Orthorhombic YGaSe3 from first principles

YGaSe3 was modelled from YGaO3 (Pnma) by replacing O by Se.

Method
The geometry is from r2SCAN (VASP, 520 eV cutoff) under symmetry constraints. Single-point runs followed with the hybrid HSE06 (VASP).

Computing times, on virtual CPUs of a shared AMD EPYC server
Method | k-points | One run
r2SCAN (VASP) | 4×3×4 | 3.7 min on 12 CPUs
TPSS (VASP) | 4×3×4 | 6.8 min on 8 CPUs
HLE17 (VASP) | 4×3×4 | 8.5 min on 8 CPUs
HSE06 (VASP) | 2×2×2 | 17 min on 16 CPUs
SCAN0 (VASP) | 2×2×2 | 14 min on 16 CPUs
One run is the wall time to compute the 20-atom cell from scratch, at fixed geometry with those k-points, plus any analysis of its bands, orbitals and charges, which differs between methods.

A machine-learned potential finds that this structure, once disturbed, distorts and gains at least 34 meV per atom.

Structure
The crystal is orthorhombic (Pnma). Its primitive cell in fractional coordinates:
a, b, c = 7.314, 9.588, 6.584 Å; α, β, γ = 90°, 90°, 90°
Se 0.4689 0.25 0.6388
Se 0.5311 0.75 0.3612
Se 0.0311 0.75 0.1388
Se 0.9689 0.25 0.8612
Se 0.1725 0.5614 0.681
Se 0.8275 0.4386 0.319
Se 0.3275 0.4386 0.181
Se 0.6725 0.5614 0.819
Se 0.6725 0.9386 0.819
Se 0.3275 0.0614 0.181
Se 0.8275 0.0614 0.319
Se 0.1725 0.9386 0.681
Ga 0 0 0
Ga 0.5 0 0.5
Ga 0.5 0.5 0.5
Ga 0 0.5 0
Y 0.1149 0.25 0.4561
Y 0.8851 0.75 0.5439
Y 0.3851 0.75 0.9561
Y 0.6149 0.25 0.0439

Properties
Property | Method and value
Band gap (eV) | r2SCAN gives 1.01, HSE06 gives 1.41
Formation energy (eV/atom) | r2SCAN gives −1.303
Volume per atom (Å³) | r2SCAN gives 23.08

In r2SCAN the valence edge is mainly Se p; the conduction edge is mainly Se p and Ga s. SCAN0 typically makes a semiconductor's gap 0.7 eV too wide. The hybrid SCAN0 in the program VASP disagrees on the band gap, giving 2.19 eV. PBEsol in the program VASP disagrees on the band gap, giving 0.60 eV.

Stability
At 0 K, the machine-learned potential MACE-MPA-0+D3(BJ) finds it unstable, with imaginary vibration at the zone centre (down to 46i cm⁻¹).